Relaxed structures: TiAu2

Superlattices of TiAu2 and TiPd2 were built with (110) interfaces. Each has n planes of Au and then n of Pd, and n was varied. Each stands free: its atoms and lattice relaxed, so the two kinds of layer share one in-plane lattice. The two pure crystals are given unstrained, in the same structure.

TiAu2 (I4/mmm), spin-polarized, relaxed in PBEsol (GPAW):
{"group": "I4/mmm", "cell": {"a": 3.422, "c": 8.5}, "sites": [["Au", "4e", 0, 0, 0.3353], ["Ti", "2a", 0, 0, 0]]}

TiAu2 (I4/mmm), spin-polarized, relaxed in optPBE-vdW (VASP):
{"group": "I4/mmm", "cell": {"a": 3.474, "c": 8.65}, "sites": [["Au", "4e", 0, 0, 0.3361], ["Ti", "2a", 0, 0, 0]]}

TiPdAu (Cmmm), 1 + 1 superlattice, relaxed in optPBE-vdW (VASP):
{"group": "Cmmm", "cell": {"a": 4.795, "b": 8.614, "c": 4.791}, "sites": [["Au", "4j", 0, 0.1637, 0.5], ["Pd", "4i", 0, 0.3421, 0], ["Ti", "2a", 0, 0, 0], ["Ti", "2c", 0, 0.5, 0.5]]}

TiPdAu (Cmmm), 1 + 1 superlattice, relaxed in r2SCAN (VASP):
{"group": "Cmmm", "cell": {"a": 4.748, "b": 8.53, "c": 4.749}, "sites": [["Au", "4j", 0, 0.164, 0.5], ["Pd", "4i", 0, 0.3415, 0], ["Ti", "2a", 0, 0, 0], ["Ti", "2c", 0, 0.5, 0.5]]}

TiPdAu (Cmme), 2 + 2 superlattice, relaxed in optPBE-vdW (VASP):
{"group": "Cmme", "cell": {"a": 4.799, "b": 8.615, "c": 9.598}, "sites": [["Au", "8m", 0, 0.0877, 0.8711], ["Pd", "8m", 0, 0.0913, 0.3769], ["Ti", "4g", 0, 0.25, 0.1369], ["Ti", "4g", 0, 0.25, 0.6143]]}

TiPdAu (Cmme), 2 + 2 superlattice, relaxed in r2SCAN (VASP):
{"group": "Cmme", "cell": {"a": 4.752, "b": 8.534, "c": 9.508}, "sites": [["Au", "8m", 0, 0.0874, 0.8711], ["Pd", "8m", 0, 0.0909, 0.3767], ["Ti", "4g", 0, 0.25, 0.1368], ["Ti", "4g", 0, 0.25, 0.6144]]}

TiPd2 (I4/mmm), relaxed in PBEsol (GPAW):
{"group": "I4/mmm", "cell": {"a": 3.229, "c": 8.594}, "sites": [["Pd", "4e", 0, 0, 0.3422], ["Ti", "2a", 0, 0, 0]]}

TiPd2 (I4/mmm), relaxed in optPBE-vdW (VASP):
{"group": "I4/mmm", "cell": {"a": 3.28, "c": 8.75}, "sites": [["Pd", "4e", 0, 0, 0.3431], ["Ti", "2a", 0, 0, 0]]}
